Relaxed structures: Pt6GeSi2

In Pt6GeSi2, every Pt atom was replaced by Ru, Pd or Ir. Each began in the structure of Pt6GeSi2, and the atoms and the lattice relaxed within its symmetry.

Ru6GeSi2 (P-62m), held on the lattice of Pt6GeSi2, spin-polarized, relaxed in PBE (VASP):
{"group": "P-62m", "cell": {"a": 6.672, "c": 3.561}, "sites": [["Ge", "1b", 0, 0, 0.5], ["Ru", "3f", 0, 0.2697, 0], ["Ru", "3g", 0, 0.599, 0.5], ["Si", "2c", "1/3", "2/3", 0]]}
